Relaxed structures: MoVS4

In a sheet of MoVS4, one S atom in 24 (next to 2 Mo and 1 V) was replaced by Cl, As or I. All runs used one cell of 36 atoms, in which the atoms and the in-plane lattice relaxed.

A sheet of MoVS4, relaxed in HISS:
36
Lattice="5.4521 -9.4439 0 5.4521 9.4439 0 0 0 16.0634" pbc="T T F"
S 3.668 -6.296 6.542
S 3.668 -3.148 6.542
S 3.668 0 6.542
S 9.12 0 6.542
S 3.668 3.148 6.542
S 3.668 6.296 6.542
S 6.318 -7.87 6.563
S 6.318 -4.722 6.563
S 6.318 -1.574 6.563
S 6.318 1.574 6.563
S 6.318 4.722 6.563
S 6.318 7.87 6.563
V 5.488 -6.296 8.034
Mo 8.162 -4.722 8.034
V 5.488 -3.148 8.034
Mo 2.71 -1.574 8.034
Mo 8.162 -1.574 8.034
V 0.035 0 8.034
V 5.488 0 8.034
Mo 2.71 1.574 8.034
Mo 8.162 1.574 8.034
V 5.488 3.148 8.034
Mo 8.162 4.722 8.034
V 5.488 6.296 8.034
S 6.318 -7.87 9.505
S 3.668 -6.296 9.526
S 6.318 -4.722 9.505
S 3.668 -3.148 9.526
S 6.318 -1.574 9.505
S 3.668 0 9.526
S 9.12 0 9.526
S 6.318 1.574 9.505
S 3.668 3.148 9.526
S 6.318 4.722 9.505
S 3.668 6.296 9.526
S 6.318 7.87 9.505

A sheet of MoVS4, relaxed in HSE06:
36
Lattice="5.4719 -9.4668 0 5.4719 9.4668 0 0 0 16.0634" pbc="T T F"
S 3.683 -6.311 6.531
S 3.683 -3.156 6.531
S 3.683 0 6.531
S 9.155 0 6.531
S 3.683 3.156 6.531
S 3.683 6.311 6.531
S 6.342 -7.889 6.553
S 6.342 -4.733 6.553
S 6.342 -1.578 6.553
S 6.342 1.578 6.553
S 6.342 4.733 6.553
S 6.342 7.889 6.553
V 5.5 -6.311 8.034
Mo 8.194 -4.733 8.034
V 5.5 -3.156 8.034
Mo 2.722 -1.578 8.034
Mo 8.194 -1.578 8.034
V 0.028 0 8.034
V 5.5 0 8.034
Mo 2.722 1.578 8.034
Mo 8.194 1.578 8.034
V 5.5 3.156 8.034
Mo 8.194 4.733 8.034
V 5.5 6.311 8.034
S 6.342 -7.889 9.515
S 3.683 -6.311 9.537
S 6.342 -4.733 9.515
S 3.683 -3.156 9.537
S 6.342 -1.578 9.515
S 3.683 0 9.537
S 9.155 0 9.537
S 6.342 1.578 9.515
S 3.683 3.156 9.537
S 6.342 4.733 9.515
S 3.683 6.311 9.537
S 6.342 7.889 9.515

Cl substituting for S (next to 2 Mo and 1 V) in a sheet of MoVS4, 1 in 24, relaxed in r2SCAN:
36
Lattice="5.5343 -9.557 0 5.5343 9.557 0 0 0 16.0634" pbc="T T F"
S 6.44 -7.953 6.548
S 3.725 -6.37 6.513
S 6.41 -4.767 6.541
S 3.705 -3.178 6.519
S 6.423 -1.579 6.538
S 9.272 0 6.513
S 6.423 1.579 6.538
S 3.705 3.178 6.519
S 6.41 4.767 6.541
S 3.725 6.37 6.513
S 6.44 7.953 6.548
S 3.735 0 6.584
V 5.548 -6.359 8.029
Mo 8.283 -4.771 8.028
V 5.538 -3.164 8.023
Mo 2.75 -1.617 8.05
Mo 8.299 -1.59 8.024
V 0.038 0 8.026
V 5.583 0 8.036
Mo 2.75 1.617 8.05
Mo 8.299 1.59 8.024
V 5.538 3.164 8.023
Mo 8.283 4.771 8.028
V 5.548 6.359 8.029
S 6.409 -7.954 9.519
S 3.722 -6.374 9.536
S 6.408 -4.763 9.511
S 3.716 -3.206 9.544
S 6.434 -1.595 9.516
S 9.268 0 9.534
S 6.434 1.595 9.516
S 3.716 3.206 9.544
S 6.408 4.763 9.511
S 3.722 6.374 9.536
S 6.409 7.954 9.519
Cl 3.721 0 9.651

Cl substituting for S (next to 2 Mo and 1 V) in a sheet of MoVS4, 1 in 24, relaxed in PBEsol:
36
Lattice="5.4467 -9.4119 0 5.4467 9.4119 0 0 0 16.0634" pbc="T T F"
S 6.333 -7.833 6.544
S 3.669 -6.273 6.502
S 6.307 -4.697 6.536
S 3.653 -3.128 6.508
S 6.316 -1.554 6.539
S 9.126 0 6.5
S 6.316 1.554 6.539
S 3.653 3.128 6.508
S 6.307 4.697 6.536
S 3.669 6.273 6.502
S 6.333 7.833 6.544
S 3.677 0 6.559
V 5.453 -6.263 8.029
Mo 8.158 -4.699 8.029
V 5.445 -3.121 8.025
Mo 2.711 -1.589 8.048
Mo 8.175 -1.565 8.025
V 0.026 0 8.026
V 5.481 0 8.044
Mo 2.711 1.589 8.048
Mo 8.175 1.565 8.025
V 5.445 3.121 8.025
Mo 8.158 4.699 8.029
V 5.453 6.263 8.029
S 6.304 -7.834 9.524
S 3.666 -6.276 9.549
S 6.306 -4.693 9.518
S 6.332 -1.574 9.524
S 9.125 0 9.548
S 6.332 1.574 9.524
S 6.306 4.693 9.518
S 3.666 6.276 9.549
S 6.304 7.834 9.524
S 3.663 -3.157 9.557
Cl 3.667 0 9.63
S 3.663 3.157 9.557

Cl substituting for S (next to 2 Mo and 1 V) in a sheet of MoVS4, 1 in 24, relaxed in r2SCAN+SOC:
36
Lattice="5.5346 -9.5574 0 5.5346 9.5574 0 0 0 16.0634" pbc="T T F"
S 6.44 -7.953 6.549
S 3.725 -6.37 6.513
S 6.41 -4.767 6.542
S 3.705 -3.178 6.519
S 6.423 -1.579 6.538
S 9.272 0 6.513
S 6.423 1.579 6.538
S 3.705 3.178 6.519
S 6.41 4.767 6.542
S 3.725 6.37 6.513
S 6.44 7.953 6.549
S 3.735 0 6.583
V 5.548 -6.359 8.029
Mo 8.284 -4.772 8.028
V 5.538 -3.165 8.023
Mo 2.751 -1.617 8.05
Mo 8.3 -1.59 8.024
V 0.038 0 8.026
V 5.583 0 8.036
Mo 2.751 1.617 8.05
Mo 8.3 1.59 8.024
V 5.538 3.165 8.023
Mo 8.284 4.772 8.028
V 5.548 6.359 8.029
S 6.41 -7.955 9.518
S 3.722 -6.374 9.536
S 6.408 -4.763 9.511
S 3.716 -3.206 9.544
S 6.434 -1.595 9.516
S 9.269 0 9.534
S 6.434 1.595 9.516
S 3.716 3.206 9.544
S 6.408 4.763 9.511
S 3.722 6.374 9.536
S 6.41 7.955 9.518
Cl 3.721 0 9.651

Cl substituting for S (next to 2 Mo and 1 V) in a sheet of MoVS4, 1 in 24, relaxed in HISS:
36
Lattice="5.4483 -9.4209 0 5.4483 9.4209 0 0 0 16.0634" pbc="T T F"
S 3.65 -6.274 6.528
S 3.653 -3.14 6.54
S 6.322 -1.532 6.541
S 9.147 0 6.522
S 6.322 1.532 6.541
S 3.653 3.14 6.54
S 3.65 6.274 6.528
S 6.351 -7.848 6.556
S 6.283 -4.695 6.563
S 3.681 0 6.576
S 6.283 4.695 6.563
S 6.351 7.848 6.556
V 5.498 -6.299 8.027
Mo 8.134 -4.687 8.028
V 5.462 -3.061 8.029
Mo 8.178 -1.572 8.023
V 0.032 0 8.028
V 5.475 0 8.033
Mo 8.178 1.572 8.023
V 5.462 3.061 8.029
Mo 8.134 4.687 8.028
V 5.498 6.299 8.027
Mo 2.722 -1.588 8.05
Mo 2.722 1.588 8.05
S 6.318 -7.85 9.512
S 3.647 -6.279 9.519
S 6.283 -4.695 9.491
S 3.666 -3.171 9.527
S 6.336 -1.551 9.514
S 9.141 0 9.523
S 6.336 1.551 9.514
S 3.666 3.171 9.527
S 6.283 4.695 9.491
S 3.647 6.279 9.519
S 6.318 7.85 9.512
Cl 3.659 0 9.643

Cl substituting for S (next to 2 Mo and 1 V) in a sheet of MoVS4, 1 in 24, relaxed in HSE06:
36
Lattice="5.474 -9.4553 0 5.474 9.4553 0 0 0 16.0634" pbc="T T F"
S 3.707 -6.299 6.519
S 6.329 -4.707 6.549
S 3.657 -3.149 6.53
S 6.346 -1.558 6.541
S 9.148 0 6.519
S 6.346 1.558 6.541
S 3.657 3.149 6.53
S 6.329 4.707 6.549
S 3.707 6.299 6.519
S 6.375 -7.879 6.555
S 3.704 0 6.568
S 6.375 7.879 6.555
V 5.488 -6.302 8.028
Mo 8.18 -4.724 8.028
V 5.494 -3.112 8.027
Mo 8.209 -1.565 8.023
V 0.055 0 8.027
V 5.49 0 8.033
Mo 8.209 1.565 8.023
V 5.494 3.112 8.027
Mo 8.18 4.724 8.028
V 5.488 6.302 8.028
Mo 2.735 -1.598 8.052
Mo 2.735 1.598 8.052
S 6.342 -7.879 9.515
S 3.702 -6.304 9.529
S 6.329 -4.705 9.505
S 3.667 -3.181 9.538
S 6.359 -1.576 9.513
S 9.144 0 9.526
S 6.359 1.576 9.513
S 3.667 3.181 9.538
S 6.329 4.705 9.505
S 3.702 6.304 9.529
S 6.342 7.879 9.515
Cl 3.685 0 9.643

As substituting for S (next to 2 Mo and 1 V) in a sheet of MoVS4, 1 in 24, relaxed in r2SCAN:
36
Lattice="5.5198 -9.555 0 5.5198 9.555 0 0 0 16.0634" pbc="T T F"
S 3.715 -6.379 6.519
S 3.711 -3.202 6.501
S 6.411 -1.593 6.51
S 3.703 0 6.486
S 9.242 0 6.538
S 6.411 1.593 6.51
S 3.711 3.202 6.501
S 3.715 6.379 6.519
S 6.415 -7.96 6.551
S 6.403 -4.78 6.56
S 6.403 4.78 6.56
S 6.415 7.96 6.551
V 5.496 0 7.944
V 5.532 -6.377 8.043
Mo 2.768 -4.786 8.038
V 5.499 -3.172 8.017
Mo 2.8 -1.577 8.023
Mo 8.264 -1.605 8.035
V 0.038 0 8.036
Mo 2.8 1.577 8.023
Mo 8.264 1.605 8.035
V 5.499 3.172 8.017
Mo 2.768 4.786 8.038
V 5.532 6.377 8.043
S 6.429 -7.966 9.517
S 6.398 -4.764 9.508
S 6.36 -1.569 9.485
S 9.24 0 9.541
S 6.36 1.569 9.485
S 6.398 4.764 9.508
S 6.429 7.966 9.517
S 3.709 -6.381 9.56
S 3.719 -3.187 9.551
S 3.719 3.187 9.551
S 3.709 6.381 9.56
As 3.69 0 9.834

As substituting for S (next to 2 Mo and 1 V) in a sheet of MoVS4, 1 in 24, relaxed in PBEsol:
36
Lattice="5.4221 -9.393 0 5.4221 9.393 0 0 0 16.0634" pbc="T T F"
S 3.646 0 6.421
S 6.299 -7.822 6.54
S 3.653 -6.27 6.513
S 3.639 -3.142 6.486
S 6.299 -1.566 6.498
S 9.077 0 6.536
S 6.299 1.566 6.498
S 3.639 3.142 6.486
S 3.653 6.27 6.513
S 6.299 7.822 6.54
S 6.285 -4.702 6.563
S 6.285 4.702 6.563
V 5.378 0 7.929
Mo 2.724 -4.705 8.046
V 5.393 -3.102 8.014
Mo 8.114 -1.579 8.044
Mo 2.76 -1.524 8.002
V 0.047 0 8.034
Mo 2.76 1.524 8.002
Mo 8.114 1.579 8.044
V 5.393 3.102 8.014
Mo 2.724 4.705 8.046
V 5.422 -6.271 8.052
V 5.422 6.271 8.052
S 6.278 -4.678 9.518
S 0.905 -1.55 9.521
S 6.228 -1.537 9.496
S 6.228 1.537 9.496
S 0.905 1.55 9.521
S 6.278 4.678 9.518
S 3.648 -6.271 9.583
S 3.657 -3.11 9.555
S 9.084 0 9.554
S 3.657 3.11 9.555
S 3.648 6.271 9.583
As 3.672 0 9.883

As substituting for S (next to 2 Mo and 1 V) in a sheet of MoVS4, 1 in 24, relaxed in r2SCAN+SOC:
36
Lattice="5.5205 -9.5562 0 5.5205 9.5562 0 0 0 16.0634" pbc="T T F"
S 3.716 -6.38 6.519
S 3.712 -3.203 6.501
S 6.413 -1.594 6.51
S 3.703 0 6.487
S 9.243 0 6.537
S 6.413 1.594 6.51
S 3.712 3.203 6.501
S 3.716 6.38 6.519
S 6.415 -7.962 6.552
S 6.405 -4.781 6.56
S 6.405 4.781 6.56
S 6.415 7.962 6.552
V 5.497 0 7.943
V 5.532 -6.377 8.043
Mo 2.768 -4.787 8.038
V 5.5 -3.173 8.017
Mo 2.8 -1.579 8.023
Mo 8.265 -1.605 8.035
V 0.037 0 8.037
Mo 2.8 1.579 8.023
Mo 8.265 1.605 8.035
V 5.5 3.173 8.017
Mo 2.768 4.787 8.038
V 5.532 6.377 8.043
S 6.43 -7.967 9.517
S 6.399 -4.765 9.509
S 6.361 -1.569 9.484
S 9.241 0 9.541
S 6.361 1.569 9.484
S 6.399 4.765 9.509
S 6.43 7.967 9.517
S 3.709 -6.382 9.56
S 3.719 -3.187 9.552
S 3.719 3.187 9.552
S 3.709 6.382 9.56
As 3.69 0 9.833

As substituting for S (next to 2 Mo and 1 V) in a sheet of MoVS4, 1 in 24, relaxed in HISS:
36
Lattice="5.4391 -9.4113 0 5.4391 9.4113 0 0 0 16.0634" pbc="T T F"
S 3.628 -6.275 6.535
S 3.685 -3.146 6.536
S 6.312 -1.562 6.495
S 3.658 0 6.486
S 9.136 0 6.546
S 6.312 1.562 6.495
S 3.685 3.146 6.536
S 3.628 6.275 6.535
S 6.325 -7.826 6.568
S 6.298 -4.704 6.571
S 6.298 4.704 6.571
S 6.325 7.826 6.568
V 5.47 0 7.937
V 5.473 -6.273 8.041
Mo 8.149 -4.689 8.04
V 5.433 -3.101 8.022
Mo 8.131 -1.585 8.029
Mo 2.758 -1.514 8.031
V 0.055 0 8.029
Mo 2.758 1.514 8.031
Mo 8.131 1.585 8.029
V 5.433 3.101 8.022
Mo 8.149 4.689 8.04
V 5.473 6.273 8.041
S 6.324 -7.836 9.505
S 6.29 -4.691 9.501
S 3.69 -3.133 9.534
S 9.062 -3.125 9.539
S 6.266 -1.521 9.485
S 9.137 0 9.517
S 6.266 1.521 9.485
S 3.69 3.133 9.534
S 9.062 3.125 9.539
S 6.29 4.691 9.501
S 6.324 7.836 9.505
As 3.58 0 9.845

As substituting for S (next to 2 Mo and 1 V) in a sheet of MoVS4, 1 in 24, relaxed in HSE06:
36
Lattice="5.4534 -9.4267 0 5.4534 9.4267 0 0 0 16.0634" pbc="T T F"
S 3.675 0 6.441
S 3.648 -6.286 6.521
S 3.683 -3.145 6.52
S 6.335 -1.563 6.487
S 9.151 0 6.544
S 6.335 1.563 6.487
S 3.683 3.145 6.52
S 3.648 6.286 6.521
S 6.344 -7.834 6.562
S 6.318 -4.712 6.568
S 6.318 4.712 6.568
S 6.344 7.834 6.562
V 5.472 0 7.928
V 5.47 -6.28 8.046
Mo 8.182 -4.694 8.041
V 5.426 -3.105 8.02
Mo 8.158 -1.595 8.033
Mo 2.775 -1.493 8.021
V 0.056 0 8.029
Mo 2.775 1.493 8.021
Mo 8.158 1.595 8.033
V 5.426 3.105 8.02
Mo 8.182 4.694 8.041
V 5.47 6.28 8.046
S 6.346 -7.852 9.51
S 6.31 -4.696 9.51
S 3.692 -3.126 9.542
S 6.277 -1.523 9.49
S 9.155 0 9.528
S 6.277 1.523 9.49
S 3.692 3.126 9.542
S 6.31 4.696 9.51
S 6.346 7.852 9.51
S 9.094 -3.132 9.562
S 9.094 3.132 9.562
As 3.606 0 9.884

I substituting for S (next to 2 Mo and 1 V) in a sheet of MoVS4, 1 in 24, relaxed in r2SCAN:
36
Lattice="5.5599 -9.5961 0 5.5599 9.5961 0 0 0 16.0634" pbc="T T F"
S 6.478 -7.989 6.55
S 3.744 -6.395 6.475
S 6.437 -4.782 6.514
S 3.721 -3.178 6.517
S 6.448 -1.58 6.533
S 9.326 0 6.485
S 6.448 1.58 6.533
S 3.721 3.178 6.517
S 6.437 4.782 6.514
S 3.744 6.395 6.475
S 6.478 7.989 6.55
S 3.751 0 6.701
V 5.565 -6.379 7.997
Mo 8.321 -4.781 7.994
V 5.57 -3.187 8.006
Mo 8.349 -1.599 7.988
V 0.029 0 8.015
Mo 8.349 1.599 7.988
V 5.57 3.187 8.006
Mo 8.321 4.781 7.994
V 5.565 6.379 7.997
Mo 2.74 -1.657 8.089
V 5.651 0 8.065
Mo 2.74 1.657 8.089
S 6.389 -7.963 9.51
S 3.738 -6.4 9.498
S 6.442 -4.784 9.48
S 3.739 -3.272 9.531
S 6.507 -1.629 9.501
S 9.305 0 9.501
S 6.507 1.629 9.501
S 3.739 3.272 9.531
S 6.442 4.784 9.48
S 3.738 6.4 9.498
S 6.389 7.963 9.51
I 3.717 0 10.085

I substituting for S (next to 2 Mo and 1 V) in a sheet of MoVS4, 1 in 24, relaxed in PBEsol:
36
Lattice="5.4699 -9.4507 0 5.4699 9.4507 0 0 0 16.0634" pbc="T T F"
S 6.367 -7.869 6.543
S 3.686 -6.299 6.467
S 6.331 -4.712 6.511
S 3.668 -3.129 6.507
S 6.338 -1.555 6.535
S 9.175 0 6.475
S 6.338 1.555 6.535
S 3.668 3.129 6.507
S 6.331 4.712 6.511
S 3.686 6.299 6.467
S 6.367 7.869 6.543
S 3.692 0 6.663
V 5.467 -6.284 7.999
Mo 8.191 -4.709 7.997
V 5.475 -3.142 8.01
Mo 8.22 -1.573 7.992
V 0.017 0 8.015
Mo 8.22 1.573 7.992
V 5.475 3.142 8.01
Mo 8.191 4.709 7.997
V 5.467 6.284 7.999
Mo 2.701 -1.628 8.081
V 5.544 0 8.07
Mo 2.701 1.628 8.081
S 6.284 -7.846 9.516
S 3.682 -6.302 9.514
S 6.337 -4.716 9.49
S 3.686 -3.22 9.543
S 6.399 -1.607 9.511
S 9.158 0 9.518
S 6.399 1.607 9.511
S 3.686 3.22 9.543
S 6.337 4.716 9.49
S 3.682 6.302 9.514
S 6.284 7.846 9.516
I 3.666 0 10.05

I substituting for S (next to 2 Mo and 1 V) in a sheet of MoVS4, 1 in 24, relaxed in r2SCAN+SOC:
36
Lattice="5.56 -9.5966 0 5.56 9.5966 0 0 0 16.0634" pbc="T T F"
S 6.478 -7.99 6.55
S 3.744 -6.396 6.475
S 6.437 -4.782 6.515
S 3.721 -3.178 6.517
S 6.449 -1.581 6.533
S 9.326 0 6.485
S 6.449 1.581 6.533
S 3.721 3.178 6.517
S 6.437 4.782 6.515
S 3.744 6.396 6.475
S 6.478 7.99 6.55
S 3.752 0 6.701
V 5.564 -6.38 7.997
Mo 8.321 -4.782 7.994
V 5.569 -3.187 8.006
Mo 8.349 -1.599 7.988
V 0.029 0 8.015
Mo 8.349 1.599 7.988
V 5.569 3.187 8.006
Mo 8.321 4.782 7.994
V 5.564 6.38 7.997
Mo 2.74 -1.657 8.088
V 5.651 0 8.064
Mo 2.74 1.657 8.088
S 6.389 -7.963 9.51
S 3.738 -6.401 9.498
S 6.443 -4.784 9.48
S 3.739 -3.272 9.531
S 6.507 -1.628 9.501
S 9.306 0 9.501
S 6.507 1.628 9.501
S 3.739 3.272 9.531
S 6.443 4.784 9.48
S 3.738 6.401 9.498
S 6.389 7.963 9.51
I 3.717 0 10.088

I substituting for S (next to 2 Mo and 1 V) in a sheet of MoVS4, 1 in 24, relaxed in HISS:
36
Lattice="5.4727 -9.4571 0 5.4727 9.4571 0 0 0 16.0634" pbc="T T F"
S 3.71 -6.3 6.494
S 6.319 -4.697 6.534
S 3.654 -3.138 6.54
S 6.333 -1.547 6.544
S 9.15 0 6.501
S 6.333 1.547 6.544
S 3.654 3.138 6.54
S 6.319 4.697 6.534
S 3.71 6.3 6.494
S 0.915 -1.572 6.563
S 0.915 1.572 6.563
S 3.704 0 6.665
V 5.499 -6.298 7.995
Mo 8.169 -4.711 7.997
V 5.495 -3.103 8.016
Mo 8.214 -1.567 7.989
V 0.047 0 8.017
Mo 8.214 1.567 7.989
V 5.495 3.103 8.016
Mo 8.169 4.711 7.997
V 5.499 6.298 7.995
Mo 2.722 -1.622 8.087
V 5.515 0 8.062
Mo 2.722 1.622 8.087
S 6.3 -7.86 9.495
S 3.704 -6.307 9.48
S 6.328 -4.705 9.466
S 3.674 -3.233 9.515
S 6.395 -1.596 9.493
S 9.135 0 9.483
S 6.395 1.596 9.493
S 3.674 3.233 9.515
S 6.328 4.705 9.466
S 3.704 6.307 9.48
S 6.3 7.86 9.495
I 3.661 0 10.078

I substituting for S (next to 2 Mo and 1 V) in a sheet of MoVS4, 1 in 24, relaxed in HSE06:
36
Lattice="5.4974 -9.4928 0 5.4974 9.4928 0 0 0 16.0634" pbc="T T F"
S 3.722 -6.325 6.481
S 6.357 -4.723 6.523
S 3.671 -3.147 6.527
S 6.368 -1.564 6.539
S 9.199 0 6.493
S 6.368 1.564 6.539
S 3.671 3.147 6.527
S 6.357 4.723 6.523
S 3.722 6.325 6.481
S 6.408 -7.912 6.556
S 6.408 7.912 6.556
S 3.72 0 6.672
V 5.5 -6.316 7.997
Mo 8.221 -4.734 7.996
V 5.52 -3.144 8.011
Mo 8.254 -1.575 7.99
V 0.047 0 8.017
Mo 8.254 1.575 7.99
V 5.52 3.144 8.011
Mo 8.221 4.734 7.996
V 5.5 6.316 7.997
Mo 2.722 -1.636 8.086
V 5.559 0 8.063
Mo 2.722 1.636 8.086
S 6.321 -7.887 9.505
S 3.715 -6.331 9.495
S 6.364 -4.727 9.477
S 3.688 -3.242 9.526
S 6.428 -1.612 9.497
S 9.183 0 9.494
S 6.428 1.612 9.497
S 3.688 3.242 9.526
S 6.364 4.727 9.477
S 3.715 6.331 9.495
S 6.321 7.887 9.505
I 3.683 0 10.064
